Relaxed structures: ZrWMo2S8

In ZrWMo2S8, every W atom was replaced by Ti, Nb or Re. Each began in the structure of ZrWMo2S8, and the atoms and the lattice relaxed within its symmetry.

ZrWMo2S8 (P-6m2), relaxed in rev-vdW-DF2 (VASP):
{"group": "P-6m2", "cell": {"a": 3.258, "c": 24.582}, "sites": [["Mo", "2h", "1/3", "2/3", 0.248], ["S", "2h", "1/3", "2/3", 0.0629], ["S", "2h", "1/3", "2/3", 0.4323], ["S", "2i", "2/3", "1/3", 0.1855], ["S", "2i", "2/3", "1/3", 0.3107], ["W", "1e", "2/3", "1/3", 0], ["Zr", "1f", "2/3", "1/3", 0.5]]}

ZrTiMo2S8 (P-6m2), relaxed in rev-vdW-DF2 (VASP):
{"group": "P-6m2", "cell": {"a": 3.298, "c": 24.348}, "sites": [["Mo", "2h", "1/3", "2/3", 0.2468], ["S", "2h", "1/3", "2/3", 0.0621], ["S", "2h", "1/3", "2/3", 0.4322], ["S", "2i", "2/3", "1/3", 0.1841], ["S", "2i", "2/3", "1/3", 0.3094], ["Ti", "1e", "2/3", "1/3", 0], ["Zr", "1f", "2/3", "1/3", 0.5]]}

ZrNbMo2S8 (P-6m2), relaxed in rev-vdW-DF2 (VASP):
{"group": "P-6m2", "cell": {"a": 3.299, "c": 24.448}, "sites": [["Mo", "2h", "1/3", "2/3", 0.2481], ["Nb", "1e", "2/3", "1/3", 0], ["S", "2h", "1/3", "2/3", 0.0644], ["S", "2h", "1/3", "2/3", 0.4325], ["S", "2i", "2/3", "1/3", 0.1857], ["S", "2i", "2/3", "1/3", 0.3104], ["Zr", "1f", "2/3", "1/3", 0.5]]}
